Trigonal Ti2NbIr9 from first principles

Ti2NbIr9 was derived from TiIr3 (Pm-3m) by replacing 33.3% of the Ti by Nb in an ordered pattern.

Method
VASP relaxed the cell in r2SCAN, with PBE PAW potentials (Ti_sv, Nb_sv, Ir), a 450 eV cutoff, Gaussian smearing of 0.1 eV. A copy was also relaxed with the machine-learned potential PET-OMAD-S.

Computing times, on virtual CPUs of a shared Intel Xeon server
Method | k-points | One run
r2SCAN (VASP) | 6×6×5 | 3.5 min on 2 CPUs
TPSS (VASP) | 6×6×5 | 6.3 min on 1 CPU
MS1 (VASP) | 6×6×5 | 12 min on 1 CPU
PET-OMAD-S | n/a | under 1 s on 1 CPU
One run is the wall time to compute the 12-atom cell from scratch, at fixed geometry with those k-points, plus any analysis of its bands, orbitals and charges, which differs between methods.

The thermal expansion is from quasi-harmonic theory to first order, for the perfect crystal. Against 74 measured crystals, r2SCAN's mean coefficient was typically 10% off, and one time in ten 30% or more. PBEsol's was no worse, at 9% and 21%. The phonons were computed in supercells, with k-meshes of their own and a smearing of 0.3 eV. The learned potential's expansion is only a rough guide: typically 10% off PBEsol's, and at times a third or more. A metal's electrons add a small part, which the learned potential leaves out. The heat capacity is that of harmonic phonons and any free electrons at the static lattice, with the work of expansion. Against 65 measured crystals, the heat capacity in r2SCAN or PBEsol was typically 1.5% off, and one time in ten 5% or more.

Structure
The crystal is trigonal (P-3m1). Its primitive cell in POSCAR format:
Ti2NbIr9
1.0
3.8734 0 3.8734
0 3.8734 3.8734
-3.8727 -3.8727 3.8727
Nb Ti Ir
1 2 9
Direct
0 0 0
0.3333 0.3333 0.3314
0.6667 0.6667 0.6686
0 0.5 0
0.3344 0.8328 0.3345
0.6656 0.1672 0.6655
0.5 0 0
0.8328 0.3344 0.3345
0.1672 0.6656 0.6655
0.1672 0.1672 0.6655
0.5 0.5 0
0.8328 0.8328 0.3345

Properties
Property | r2SCAN | PET-OMAD-S
Formation energy (eV/atom) | −0.768 | −0.687
Volume per atom (Å³) | 14.53 | 14.24
Mean linear thermal expansion coefficient at 300 K (10⁻⁶/K) | 6.43 | 7.67
Heat capacity at constant pressure at 300 K (J/(K·mol of atoms)) | 24.3 | 24.1

It has no band gap in r2SCAN, and the states at the Fermi level are mainly Ir d.

Stability
At 0 K, r2SCAN finds no imaginary vibration at the zone centre. Its r2SCAN energy of mixing from TiIr3 and NbIr3 in the Pm-3m structure is −11 meV/atom.